Monoclinic Hf2Ta2Se7Te from first principles

The starting structure is that of HfSe2 (P-3m1), with 1/8 of the Se replaced by Te and 1/2 of the Hf replaced by Ta in one ordered arrangement.

r2SCAN+D3(BJ): meta-GGA DFT (VASP), gave the structure
HSE06+D3(BJ): hybrid DFT (VASP), at the r2SCAN+D3(BJ) geometry
rev-vdW-DF2: plane-wave DFT (VASP), relaxed for itself

Computing times, on virtual CPUs of a shared Intel Xeon server
Method | k-points | One run
r2SCAN+D3(BJ) (VASP) | 6×10×3 | not given
r2SCAN+D3(BJ) (GPAW) | 6×10×3 | 7.1 min on 8 CPUs
rev-vdW-DF2 (VASP) | 6×10×3 | not given
TM (VASP) | 6×10×3 | not given
HSE06+D3(BJ) (VASP) | 6×10×4 | not given
One run is the wall time to compute the 12-atom cell from scratch, at fixed geometry with those k-points, plus any analysis of its bands, orbitals and charges, which differs between methods. HSE06+D3(BJ) (VASP) takes its exact exchange from every second k-point along each axis.

HSE06+D3(BJ) tends to make a metal's bands too wide and its moments too large, so a GGA is often nearer to measurement. The density of states is a broadened average over interpolated bands, and can be 20% or more from the value at the Fermi level itself.

The crystal is monoclinic (Pm). Its primitive cell in fractional coordinates:
a, b, c = 6.309, 3.64, 12.67 Å; α, β, γ = 90°, 89.96°, 90°
Se 0.1664 0.5 0.381
Se 0.1674 0.5 0.8675
Se 0.3344 0 0.6273
Se 0.6693 0 0.3799
Se 0.8331 0.5 0.1185
Se 0.665 0 0.8657
Se 0.8329 0.5 0.628
Te 0.3317 0 0.1415
Hf 0.9956 0 0.992
Hf 0.5027 0.5 0.9906
Ta 0.0008 0 0.505
Ta 0.5007 0.5 0.5031

Property | Method and value
Formation energy (eV/atom) | r2SCAN+D3(BJ) gives −1.118, rev-vdW-DF2 gives −0.965
Volume per atom (Å³) | r2SCAN+D3(BJ) gives 24.25, rev-vdW-DF2 gives 23.88
Density of states within 0.4 eV of E_F (states/eV per atom) | r2SCAN+D3(BJ) gives 0.37, HSE06+D3(BJ) gives 0.29, rev-vdW-DF2 gives 0.40

It has no band gap in r2SCAN+D3(BJ), and the states at the Fermi level are mainly Ta d. It has none in HSE06+D3(BJ) either.